Relaxed structures: TiOs

In TiOs, one Os atom in 16 was replaced by Pt or Au. All runs used one cell of 32 atoms, in which the atoms and the lattice relaxed.

Pt substituting for Os in TiOs (Pm-3m), 1 in 16, relaxed in PBEsol (Quantum ESPRESSO):
{"group": "Fm-3m", "cell": {"a": 12.254}, "sites": [["Os", "4b", 0, 0, 0.5], ["Os", "8c", 0.25, 0.25, 0.25], ["Os", "24d", 0, 0.25, 0.25], ["Os", "24e", 0, 0, 0.2495], ["Pt", "4a", 0, 0, 0], ["Ti", "32f", 0.1247, 0.1247, 0.3753], ["Ti", "32f", 0.1267, 0.1267, 0.1267]]}

Au substituting for Os in TiOs (Pm-3m), 1 in 16, relaxed in PBEsol (Quantum ESPRESSO):
{"group": "Fm-3m", "cell": {"a": 12.275}, "sites": [["Au", "4a", 0, 0, 0], ["Os", "4b", 0, 0, 0.5], ["Os", "8c", 0.25, 0.25, 0.25], ["Os", "24d", 0, 0.25, 0.25], ["Os", "24e", 0, 0, 0.2504], ["Ti", "32f", 0.1245, 0.1245, 0.3755], ["Ti", "32f", 0.1272, 0.1272, 0.1272]]}
